Relaxed structures: ScS

The outermost plane of Sc on both faces of a (001) film of ScS was replaced by Y, In or Sn. The film has 6 atoms in its cell. They relaxed, at the in-plane lattice that an earlier step gave it.

A (001) film of ScS, about 8 Å thick, relaxed in PBEsol (VASP):
6
Lattice="3.6368 0 0 0 3.6368 0 0 0 18.1449" pbc="T T F"
S 1.818 1.818 6.325
Sc 0 0 6.675
S 0 0 9.072
Sc 1.818 1.818 9.072
Sc 0 0 11.47
S 1.818 1.818 11.82

A (001) film of ScS, about 8 Å thick, with Y for the outermost Sc, relaxed in PBEsol (VASP):
6
Lattice="3.6368 0 0 0 3.6368 0 0 0 18.4819" pbc="T T F"
S 1.818 1.818 6.268
Y 0 0 6.706
S 0 0 9.241
Sc 1.818 1.818 9.241
Y 0 0 11.776
S 1.818 1.818 12.214

A (001) film of ScS, about 8 Å thick, with In for the outermost Sc, relaxed in PBEsol (VASP):
6
Lattice="3.6368 0 0 0 3.6368 0 0 0 18.4819" pbc="T T F"
In 0 0 5.756
S 1.818 1.818 6.698
S 0 0 9.241
Sc 1.818 1.818 9.241
S 1.818 1.818 11.784
In 0 0 12.726

A (001) film of ScS, about 8 Å thick, with Sn for the outermost Sc, relaxed in PBEsol (VASP):
6
Lattice="3.6368 0 0 0 3.6368 0 0 0 18.4819" pbc="T T F"
Sn 0 0 5.638
S 1.818 1.818 6.651
S 0 0 9.241
Sc 1.818 1.818 9.241
S 1.818 1.818 11.831
Sn 0 0 12.843
